Relaxed structures: Al4N3F3

In Al4N3F3, every Al atom was replaced by Sc, Ga or In. Each began in the structure of Al4N3F3, and the atoms and the lattice relaxed within its symmetry.

Ga4N3F3 (C2), held on the lattice of Al4N3F3, relaxed in PBEsol (VASP):
{"group": "C2", "cell": {"a": 9.382, "b": 4.596, "c": 5.21, "beta": 120.2}, "sites": [["F", "2b", 0, 0.9215, 0.5], ["F", "4c", 0.209, 0.5555, 0.0649], ["Ga", "4c", 0.0712, 0.2717, 0.7912], ["Ga", "4c", 0.1481, 0.7833, 0.34], ["N", "2a", 0, 0.0121, 0], ["N", "4c", 0.1389, 0.4227, 0.4968]]}
